Relaxed structures: InGaS3

Films of InGaS3 with (010) faces were cut to different thicknesses. Each has the bulk's composition, and bare surfaces. Indices refer to the conventional cell of the ordered crystal (Cm). The in-plane lattice was held at the bulk's, and all atoms relaxed.

InGaS3 (Cm), relaxed in PBE (GPAW):
{"group": "Cm", "cell": {"a": 12.963, "b": 3.848, "c": 5.609, "beta": 115.6}, "sites": [["Ga", "2a", 0.3417, 0.5, 0.8523], ["In", "2a", 0.1599, 0, 0.1662], ["S", "2a", 0.1666, 0.5, 0.8837], ["S", "2a", 0.3399, 0, 0.5978], ["S", "2a", 0.4919, 0.5, 0.2501]]}

The (010) surface of InGaS3 (Cm), 3.8 Å film, relaxed in PBE (GPAW):
10
Lattice="11.6907 -0.0018 0 -0.0034 5.6095 0 0 0 14.9211" pbc="T T F"
S 5.94 4.079 6.144
S 9.769 3.88 6.468
S 1.796 4.066 6.618
Ga 7.732 3.085 7.022
In 3.979 3.116 7.145
In 9.826 0.31 7.776
Ga 1.888 0.281 7.899
S 7.643 1.261 8.303
S 3.926 1.076 8.453
S 0.096 1.275 8.777

The (010) surface of InGaS3 (Cm), 5.8 Å film, relaxed in PBE (GPAW):
15
Lattice="11.6907 -0.0018 0 -0.0034 5.6095 0 0 0 16.8421" pbc="T T F"
S 5.955 3.106 5.2
S 9.29 4.578 6.226
S 2.177 4.506 6.361
In 3.982 2.967 6.588
Ga 7.66 3.151 6.653
S 0.168 1.326 8.421
S 4.015 1.279 8.421
S 7.642 1.693 8.421
Ga 1.919 5.499 8.421
In 9.93 5.462 8.421
Ga 7.66 3.151 10.189
In 3.982 2.967 10.255
S 2.177 4.506 10.481
S 9.29 4.578 10.616
S 5.955 3.106 11.642

The (010) surface of InGaS3 (Cm), 7.7 Å film, relaxed in PBE (GPAW):
20
Lattice="11.6907 -0.0018 0 -0.0034 5.6095 0 0 0 18.7632" pbc="T T F"
S 5.734 3.645 5.608
S 9.611 4.25 5.723
Ga 7.753 3.176 6.364
S 2.111 4.248 7.015
In 4.326 3.353 7.59
In 9.803 5.504 7.799
S 7.738 1.463 7.915
Ga 1.832 5.547 8.813
S 3.794 1.225 8.945
S 11.576 1.236 8.967
S 5.728 4.042 9.796
S 9.638 4.028 9.818
Ga 7.679 2.741 9.95
S 1.891 4.269 10.848
In 3.96 2.7 10.964
In 10.173 0.547 11.173
S 7.958 1.443 11.748
Ga 1.909 0.373 12.4
S 3.767 1.446 13.04
S 11.581 0.839 13.155
